Relaxed structures: Al2NP

One point defect at a time was put into Al2NP: P-on-N antisite; N-on-P antisite; O interstitial. The perfect cell has 72 atoms. Its lattice was held, and the atoms relaxed.

A neutral P-on-N antisite in Al2NP (P3m1), 72-atom cell, relaxed in PBE:
{"group": "R3m", "cell": {"a": 10.467, "c": 34.761}, "sites": [["Al", "3a", 0, 0, 0.0764], ["Al", "3a", 0, 0, 0.2416], ["Al", "3a", 0, 0, 0.408], ["Al", "3a", 0, 0, 0.5763], ["Al", "3a", 0, 0, 0.7431], ["Al", "3a", 0, 0, 0.9182], ["Al", "9b", 0.2058, 0.4115, 0.5042], ["Al", "9b", 0.2209, 0.1105, 0.507], ["Al", "9b", 0.2215, 0.1108, 0.1732], ["Al", "9b", 0.2217, 0.4434, 0.6745], ["Al", "9b", 0.2218, 0.4437, 0.006], ["Al", "9b", 0.2219, 0.4437, 0.3409], ["Al", "18c", 0.0004, 0.3319, 0.5755], ["Al", "18c", 0.0032, 0.3342, 0.0752], ["N", "3a", 0, 0, 0.0214], ["N", "3a", 0, 0, 0.1868], ["N", "3a", 0, 0, 0.3531], ["N", "3a", 0, 0, 0.5213], ["N", "3a", 0, 0, 0.6882], ["N", "18c", 0.0022, 0.3339, 0.0206], ["N", "18c", 0.0092, 0.3376, 0.1873], ["P", "3a", 0, 0, 0.8523], ["P", "9b", 0.218, 0.436, 0.6075], ["P", "9b", 0.22, 0.11, 0.4387], ["P", "9b", 0.2203, 0.4407, 0.4369], ["P", "9b", 0.2213, 0.4425, 0.7717], ["P", "9b", 0.222, 0.444, 0.9373], ["P", "9b", 0.2221, 0.4441, 0.2726]]}

A neutral N-on-P antisite in Al2NP (P3m1), 72-atom cell, relaxed in PBE:
{"group": "R3m", "cell": {"a": 10.467, "c": 34.761}, "sites": [["Al", "3a", 0, 0, 0.0625], ["Al", "3a", 0, 0, 0.2299], ["Al", "3a", 0, 0, 0.3952], ["Al", "3a", 0, 0, 0.563], ["Al", "3a", 0, 0, 0.7282], ["Al", "3a", 0, 0, 0.8853], ["Al", "9b", 0.0973, 0.1947, 0.8018], ["Al", "9b", 0.1084, 0.5542, 0.9648], ["Al", "9b", 0.1088, 0.2176, 0.9624], ["Al", "9b", 0.1096, 0.5548, 0.298], ["Al", "9b", 0.1103, 0.2207, 0.4647], ["Al", "9b", 0.1104, 0.2207, 0.1317], ["Al", "18c", 0.0001, 0.3319, 0.5617], ["Al", "18c", 0.0005, 0.3317, 0.7302], ["N", "3a", 0, 0, 0.8242], ["N", "9b", 0.1074, 0.2147, 0.7455], ["N", "9b", 0.1093, 0.2185, 0.9069], ["N", "9b", 0.1094, 0.5547, 0.9097], ["N", "9b", 0.1106, 0.2212, 0.0769], ["N", "9b", 0.111, 0.2219, 0.5764], ["N", "9b", 0.111, 0.2219, 0.4098], ["P", "3a", 0, 0, 0.1618], ["P", "3a", 0, 0, 0.3267], ["P", "3a", 0, 0, 0.4947], ["P", "3a", 0, 0, 0.6603], ["P", "3a", 0, 0, 0.9941], ["P", "18c", 0.0007, 0.3294, 0.8269], ["P", "18c", 0.0013, 0.3311, 0.9942]]}
